Tetragonal AgMnRhF6 from first principles

The starting structure is that of LiZnRhF6 (P42nm), with Zn replaced by Mn, and Li replaced by Ag.

VASP relaxed the atoms and the lattice in PBE+U, with PBE PAW potentials (F, Mn_pv, Rh_pv, Ag), a 520 eV cutoff, Gaussian smearing of 0.05 eV, U = 3.9 eV on Mn d and 5×5×2 k-points along the computed cell's own vectors. r2SCAN was run once at that geometry, with no U, from the same starting spins. The spins are collinear and spin–orbit coupling is left out, so no moment has an orbital part. An atom's moment is the part within a sphere round it, so the atoms' moments needn't add up to the cell's. In a test, such moments on V to Ni lay typically 0.2 to 0.4 μB from measured ordered moments. In a test, a search of spin orders like the one below ended with antiparallel spins for three in four known antiferromagnets, and with parallel ones for seven in eight ferromagnets.

Computing times, on virtual CPUs of a shared server
Method | k-points | Work | Runs | Total CPU time
PBE+U (VASP) | 5×5×2 | 1 cell of 18 atoms, relaxed | 4 | 54 min
r2SCAN (VASP) | 5×5×2 | 1 cell of 18 atoms, fixed geometry | 1 | 30 min
A total includes any relaxation, mostly from another method's geometry, and further runs for band edges, spin states, other properties or references, whose cells and meshes can differ.

The PBE+U formation energy is against the pure elements, each relaxed by the same method but with no U on Mn. It includes the fitted corrections of Wang et al. (2021) that the Materials Project uses: −0.462 eV for each F and −1.668 eV for each Mn. In a test on known compounds, such values lay typically 0.05 eV per atom from measured enthalpies, and over 0.18 in one case of ten. It doesn't show whether the crystal is stable against other compounds.

Net spin moment of the 18-atom cell: PBE+U gives 0.00 μB, r2SCAN gives 0.00 μB
Formation energy: PBE+U gives −2.087 eV/atom
Volume: PBE+U gives 14.49 Å³ per atom

In PBE+U the state given has antiparallel spins that cancel, and a gap at the computed k-points. Its spins started with sizes of 5 μB on Mn. The crystal was first relaxed from a start with parallel spins, and one other pattern of signs was then tried at that geometry. That lay 1 meV per atom of Mn below the first state, so it was relaxed in its turn and is the one given. The first had parallel spins, with a net moment of 10.00 μB for this cell. So small a difference leaves the true order open. The relaxation kept the symmetry of the atoms and their starting spins. Any distortions of under 0.02 Å were then averaged out.

The crystal is tetragonal (P42nm). Its 18-atom cell in fractional coordinates:
a, b, c = 5.087, 5.087, 10.079 Å; α, β, γ = 90°, 90°, 90°
F 0.1736 0.8264 0.4895
F 0.8264 0.1736 0.4895
F 0.3264 0.3264 0.9895
F 0.6736 0.6736 0.9895
F 0.2014 0.7986 0.1909
F 0.7986 0.2014 0.1909
F 0.2986 0.2986 0.6909
F 0.7014 0.7014 0.6909
F 0.7803 0.2197 0.819
F 0.2197 0.7803 0.819
F 0.7197 0.7197 0.319
F 0.2803 0.2803 0.319
Mn 0.5 0.5 0.1708
Mn 0 0 0.6708
Rh 0.5 0.5 0.8324
Rh 0 0 0.3324
Ag 0.5 0.5 0.4979
Ag 0 0 0.9979

Spin moments in μB, in the same order of atoms:
PBE+U: −0.01 −0.01 0.01 0.01 0.01 0.01 −0.01 −0.01 −0.01 −0.01 0.01 0.01 4.67 −4.67 −0.04 0.04 0.00 0.00
r2SCAN: −0.02 −0.02 0.02 0.02 0.01 0.01 −0.01 −0.01 −0.02 −0.02 0.02 0.02 4.60 −4.60 −0.06 0.06 0.00 0.00